Relaxed structures: InBi

Biaxial strain was applied to InBi in the (110) plane. Positive strain is tensile. The atoms and the rest of the lattice relaxed, so that the only stress is the imposed one.

InBi (F-43m), +1% biaxial strain in the (110) plane, relaxed in PBEsol (GPAW):
{"group": "Imm2", "cell": {"a": 4.692, "b": 4.786, "c": 6.769}, "sites": [["Bi", "2b", 0, 0.5, 0.752], ["In", "2a", 0, 0, 0.998]]}

InBi (F-43m), +2% biaxial strain in the (110) plane, relaxed in PBEsol (GPAW):
{"group": "Imm2", "cell": {"a": 4.652, "b": 4.834, "c": 6.836}, "sites": [["Bi", "2b", 0, 0.5, 0.7536], ["In", "2a", 0, 0, 0.9964]]}

InBi (F-43m), +3% biaxial strain in the (110) plane, relaxed in PBEsol (GPAW):
{"group": "Imm2", "cell": {"a": 4.617, "b": 4.881, "c": 6.903}, "sites": [["Bi", "2b", 0, 0.5, 0.2451], ["In", "2a", 0, 0, 0.0049]]}

InBi (F-43m), +3% biaxial strain in the (110) plane, other dimensions held, relaxed in PBEsol (GPAW):
{"group": "Imm2", "cell": {"a": 4.739, "b": 4.881, "c": 6.903}, "sites": [["Bi", "2b", 0, 0.5, 0.2473], ["In", "2a", 0, 0, 0.0027]]}
